Crystal record: LaScO3 (P21/m)

LaScO3 was derived from LaYO3 (P21/m; itself made from La2O3 by substitution) by replacing Y by Sc.

Method
We optimised the atoms and lattice with plane-wave PBE in VASP, keeping the symmetry. For comparison we relaxed it with the machine-learned potential MACE-MPA-0.

Computing times, on virtual CPUs of a shared server
Method | k-points | One run
PBE (VASP) | 4×6×4 | 3.2 min on 4 CPUs
MACE-MPA-0 | n/a | under 1 s on 1 CPU
One run is the wall time to compute the 10-atom cell from scratch, at fixed geometry with those k-points, plus any analysis of its bands, orbitals and charges, which differs between methods.

An atom moved by 1.0 Å as the cell relaxed, so its bonds may not be those that it was built with. The cell's proportions changed by 47% as it relaxed.

Structure
The crystal is monoclinic (P21/m). Its primitive cell in POSCAR format:
LaScO3
1.0
6.7859 0 0.904
0 4.0172 0
1.0039 0 6.092
O Sc La
6 2 2
Direct
0.3658 0.75 0.0597
0.6342 0.25 0.9403
0.8902 0.75 0.6846
0.3351 0.25 0.6688
0.6649 0.75 0.3312
0.1098 0.25 0.3154
0.6791 0.75 0.0033
0.3209 0.25 0.9967
0.7598 0.25 0.5139
0.2402 0.75 0.4861

La has 7 O at 2.35 to 2.78 Å; Sc has 5 O at 2.00 to 2.09 Å.

Properties
Band gap (eV): PBE gives 3.88
Formation energy (eV/atom): PBE gives −3.486, MACE-MPA-0 gives −3.636
Volume per atom (Å³): PBE gives 16.24, MACE-MPA-0 gives 16.27
Bulk modulus (GPa): MACE-MPA-0 gives 96
Harmonic-mean electron mass (m_e): PBE gives 0.733

In PBE the gap is indirect; the valence edge is mainly O p.

Experiment
A sample of this composition has been made, with a cell that fits Pnma (Nomura (n.d.)).

Stability
At 0 K, MACE-MPA-0 finds no imaginary vibration in a supercell of 80 atoms.